Relaxed structures: NaCuAs

One point defect at a time was put into NaCuAs: Na vacancy; Cu-on-Na antisite; As vacancy. The perfect cell has 24 atoms. Its lattice was held, and the atoms relaxed.

NaCuAs (P63/mmc), relaxed in PBE (VASP):
{"group": "P6_3/mmc", "cell": {"a": 4.063, "c": 8.827}, "sites": [["As", "2d", "1/3", "2/3", 0.75], ["Cu", "2c", "1/3", "2/3", 0.25], ["Na", "2a", 0, 0, 0]]}

NaCuAs (P63/mmc), relaxed in PBE+D3(BJ) (GPAW):
{"group": "P6_3/mmc", "cell": {"a": 4.045, "c": 8.156}, "sites": [["As", "2c", "1/3", "2/3", 0.25], ["Cu", "2d", "1/3", "2/3", 0.75], ["Na", "2a", 0, 0, 0]]}

A neutral Na vacancy in NaCuAs (P63/mmc), 24-atom cell, relaxed in PBE (VASP):
{"group": "P-3m1", "cell": {"a": 8.126, "c": 8.827}, "sites": [["As", "2d", "1/3", "2/3", 0.2521], ["As", "6i", 0.1669, 0.3337, 0.7497], ["Cu", "2d", "1/3", "2/3", 0.7536], ["Cu", "6i", 0.1659, 0.3318, 0.252], ["Na", "1a", 0, 0, 0], ["Na", "3e", 0, 0.5, 0], ["Na", "3f", 0, 0.5, 0.5]]}

A neutral Cu-on-Na antisite in NaCuAs (P63/mmc), 24-atom cell, relaxed in PBE (VASP):
24
Lattice="8.1262 0 0 -4.0631 7.0375 0 0 0 8.8273" pbc="T T T"
Na 2.033 3.432 0.012
Na 6.153 3.398 0.015
Na 0.057 6.983 0.017
Na 4.054 7.034 0.015
As 4.114 4.618 2.062
Cu -2.001 5.832 2.066
As 2.08 1.124 2.242
As 0.046 4.681 2.195
Cu 0.084 2.344 2.31
Cu 4.116 2.287 2.284
Cu 2.11 5.797 2.286
As 6.176 1.114 2.378
Cu 7.401 1.236 4.428
Na 2.103 3.499 4.415
Na 5.929 3.785 4.428
Na -0.036 6.956 4.441
Cu 6.037 1.089 6.547
As -0.007 2.235 6.479
Cu 2.033 1.062 6.57
Cu 0.007 4.607 6.572
As 2.032 5.788 6.614
As 4.032 2.29 6.661
Cu 4.059 4.639 6.79
As -2.011 5.774 6.794

A neutral As vacancy in NaCuAs (P63/mmc), 24-atom cell, relaxed in PBE (VASP):
{"group": "P-6m2", "cell": {"a": 8.126, "c": 8.827}, "sites": [["As", "1e", "2/3", "1/3", 0], ["As", "3j", 0.1658, 0.3316, 0], ["As", "3k", 0.507, 0.0141, 0.5], ["Cu", "1a", 0, 0, 0], ["Cu", "1f", "2/3", "1/3", 0.5], ["Cu", "3j", 0.0006, 0.5003, 0], ["Cu", "3k", 0.1916, 0.3833, 0.5], ["Na", "2h", "1/3", "2/3", 0.238], ["Na", "6n", 0.3474, 0.1737, 0.2453]]}

A neutral As vacancy in NaCuAs (P63/mmc), 24-atom cell, relaxed in PBE+D3(BJ) (GPAW):
{"group": "P-6m2", "cell": {"a": 8.089, "c": 8.156}, "sites": [["As", "1e", "2/3", "1/3", 0], ["As", "3j", 0.1657, 0.3313, 0], ["As", "3k", 0.5052, 0.0103, 0.5], ["Cu", "1a", 0, 0, 0], ["Cu", "1f", "2/3", "1/3", 0.5], ["Cu", "3j", 0.5, 0, 0], ["Cu", "3k", 0.1831, 0.3662, 0.5], ["Na", "2h", "1/3", "2/3", 0.2415], ["Na", "6n", 0.3369, 0.1684, 0.2489]]}
